Relaxed structures: RuAl12

One point defect at a time was put into RuAl12: Al vacancy; Ru-on-Al antisite; C interstitial. The perfect cell has 26 atoms. Its lattice was held, and the atoms relaxed.

A neutral Al vacancy in RuAl12 (Im-3), 26-atom cell, relaxed in r2SCAN:
25
Lattice="7.4642 0 0 0 0 -7.4642 0 7.4642 0" pbc="T T T"
Al 7.417 2.253 -6.111
Al 5.118 3.742 -6.078
Al 7.461 5.153 -6.059
Al 2.319 3.704 -6.023
Al 6.071 0.022 -5.207
Al 1.413 7.454 -5.174
Al 3.742 1.441 -5.147
Al 3.739 6.033 -5.139
Al 1.415 2.32 -3.732
Al 5.994 2.335 -3.732
Ru 3.719 3.751 -3.732
Al 1.443 5.142 -3.732
Al 6.014 5.145 -3.732
Al 6.071 0.022 -2.257
Al 3.742 1.441 -2.317
Al 3.739 6.033 -2.326
Al 1.413 7.454 -2.291
Al 7.417 2.253 -1.353
Al 2.319 3.704 -1.441
Al 5.118 3.742 -1.386
Al 7.461 5.153 -1.406
Al 2.354 1.379 0
Al 2.308 6.042 0
Al 5.171 6.237 0
Ru 0.09 7.405 0

A neutral Al vacancy in RuAl12 (Im-3), 26-atom cell, relaxed in PBEsol:
25
Lattice="7.4681 0 0 0 0 -7.4681 0 7.4681 0" pbc="T T T"
Al 7.415 2.254 -6.122
Al 5.109 3.744 -6.096
Al 7.458 5.151 -6.07
Al 2.317 3.702 -6.028
Al 6.082 0.024 -5.202
Al 1.415 7.456 -5.173
Al 3.755 1.437 -5.149
Al 3.74 6.034 -5.134
Al 1.413 2.322 -3.734
Al 6.006 2.348 -3.734
Ru 3.722 3.749 -3.734
Al 1.433 5.135 -3.734
Al 6.02 5.142 -3.734
Al 6.082 0.024 -2.266
Al 3.755 1.437 -2.319
Al 3.74 6.034 -2.334
Al 1.415 7.456 -2.295
Al 2.317 3.702 -1.44
Al 5.109 3.744 -1.372
Al 7.458 5.151 -1.398
Al 7.415 2.254 -1.346
Al 2.385 1.367 0
Al 2.311 6.039 0
Al 5.151 6.297 0
Ru 0.098 7.409 0

A neutral Ru-on-Al antisite in RuAl12 (Im-3), 26-atom cell, relaxed in r2SCAN:
26
Lattice="7.4642 0 0 0 0 -7.4642 0 7.4642 0" pbc="T T T"
Al 7.41 2.249 -6.13
Al 5.098 3.715 -6.09
Al 7.43 5.162 -6.059
Al 2.26 3.715 -6
Al 6.075 0.036 -5.249
Al 3.785 1.46 -5.181
Al 1.444 7.451 -5.178
Al 3.741 5.993 -5.13
Al 1.434 2.295 -3.732
Al 6.053 2.358 -3.732
Ru 3.727 3.72 -3.732
Al 1.424 5.126 -3.732
Al 5.996 5.149 -3.732
Al 3.785 1.46 -2.283
Al 3.741 5.993 -2.335
Al 1.444 7.451 -2.287
Al 6.075 0.036 -2.215
Al 2.26 3.715 -1.464
Al 5.098 3.715 -1.374
Al 7.43 5.162 -1.405
Al 7.41 2.249 -1.334
Al 2.399 1.383 0
Ru 5.14 1.517 0
Al 2.3 5.997 0
Al 5.12 6.266 0
Ru 0.153 7.395 0

A neutral Ru-on-Al antisite in RuAl12 (Im-3), 26-atom cell, relaxed in PBEsol:
26
Lattice="7.4681 0 0 0 0 -7.4681 0 7.4681 0" pbc="T T T"
Al 7.408 2.253 -6.14
Al 5.088 3.716 -6.102
Al 7.43 5.158 -6.071
Al 2.264 3.713 -6.009
Al 6.084 0.037 -5.252
Al 3.791 1.456 -5.18
Al 1.44 7.457 -5.174
Al 3.743 6.001 -5.126
Al 1.429 2.304 -3.734
Al 6.062 2.369 -3.734
Ru 3.731 3.722 -3.734
Al 1.417 5.121 -3.734
Al 6.004 5.15 -3.734
Al 3.791 1.456 -2.288
Al 3.743 6.001 -2.342
Al 1.44 7.457 -2.294
Al 6.084 0.037 -2.216
Al 2.264 3.713 -1.459
Al 5.088 3.716 -1.366
Al 7.43 5.158 -1.397
Al 7.408 2.253 -1.328
Al 2.421 1.373 0
Ru 5.152 1.508 0
Al 2.306 6.002 0
Al 5.109 6.291 0
Ru 0.161 7.4 0

A neutral C interstitial in RuAl12 (Im-3), 26-atom cell, relaxed in r2SCAN:
{"group": "Pmm2", "cell": {"a": 7.464, "b": 7.464, "c": 7.464}, "sites": [["Al", "2e", 0.3061, 0, 0.8097], ["Al", "2e", 0.3076, 0, 0.1884], ["Al", "2f", 0.1879, 0.5, 0.3147], ["Al", "2f", 0.1942, 0.5, 0.6842], ["Al", "2g", 0, 0.1796, 0.3178], ["Al", "2g", 0, 0.1875, 0.6914], ["Al", "2h", 0.5, 0.31, 0.807], ["Al", "2h", 0.5, 0.3133, 0.1935], ["Al", "4i", 0.1817, 0.3047, 0.9977], ["Al", "4i", 0.3112, 0.1932, 0.4986], ["C", "1b", 0, 0.5, 0.0937], ["Ru", "1a", 0, 0, 0.0022], ["Ru", "1d", 0.5, 0.5, 0.5041]]}

A neutral C interstitial in RuAl12 (Im-3), 26-atom cell, relaxed in PBEsol:
{"group": "Pmm2", "cell": {"a": 7.468, "b": 7.468, "c": 7.468}, "sites": [["Al", "2e", 0.307, 0, 0.8103], ["Al", "2e", 0.3086, 0, 0.1877], ["Al", "2f", 0.1879, 0.5, 0.3152], ["Al", "2f", 0.1934, 0.5, 0.6846], ["Al", "2g", 0, 0.1802, 0.3172], ["Al", "2g", 0, 0.1869, 0.6913], ["Al", "2h", 0.5, 0.3109, 0.8076], ["Al", "2h", 0.5, 0.314, 0.1926], ["Al", "4i", 0.1816, 0.305, 0.9975], ["Al", "4i", 0.3119, 0.1926, 0.4987], ["C", "1b", 0, 0.5, 0.0943], ["Ru", "1a", 0, 0, 0.0023], ["Ru", "1d", 0.5, 0.5, 0.5042]]}
